Relaxed structures: BaF2

One point defect at a time was put into BaF2: F vacancy; Ba vacancy; Li interstitial. The perfect cell has 24 atoms. Its lattice was held, and the atoms relaxed.

A neutral F vacancy in BaF2 (Fm-3m), 24-atom cell, spin-polarized, relaxed in PBE (Quantum ESPRESSO):
{"group": "F-43m", "cell": {"a": 12.544}, "sites": [["Ba", "16e", 0.1239, 0.1239, 0.6239], ["Ba", "16e", 0.1248, 0.1248, 0.1248], ["F", "4a", 0, 0, 0], ["F", "4b", 0, 0, 0.5], ["F", "4c", 0.25, 0.25, 0.25], ["F", "24f", 0, 0, 0.2505], ["F", "24g", 0.0007, 0.25, 0.75]]}

A neutral Ba vacancy in BaF2 (Fm-3m), 24-atom cell, spin-polarized, relaxed in PBE (Quantum ESPRESSO):
{"group": "Fm-3m", "cell": {"a": 12.544}, "sites": [["Ba", "4b", 0, 0, 0.5], ["Ba", "24d", 0, 0.25, 0.25], ["F", "32f", 0.1223, 0.1223, 0.3777], ["F", "32f", 0.1391, 0.1391, 0.1391]]}

A neutral Li interstitial in BaF2 (Fm-3m), 24-atom cell, spin-polarized, relaxed in PBE (Quantum ESPRESSO):
25
Lattice="0 6.2718 6.2718 6.2718 0 6.2718 6.2718 6.2718 0" pbc="T T T"
F 1.496 1.49 1.51
F 4.758 4.673 1.512
Ba 3.146 6.199 3.159
Ba 6.284 9.332 3.16
Li 3.587 2.622 3.601
F 4.329 4.168 4.343
F 8.324 8.15 4.343
F 4.732 1.519 4.745
F 7.781 4.633 4.807
F 1.499 4.673 4.771
F 4.868 7.741 4.881
Ba 6.32 6.146 6.334
Ba 3.147 9.332 6.298
Ba 6.253 12.5 6.267
Ba 9.393 9.366 6.44
F 4.793 4.633 7.794
F 7.74 7.764 7.753
F 7.891 4.598 7.905
F 10.902 7.832 7.944
F 7.863 10.88 7.877
F 4.33 8.15 8.338
Ba 6.426 9.365 9.407
Ba 9.387 12.318 9.401
F 7.931 7.832 10.916
F 10.916 10.836 10.929
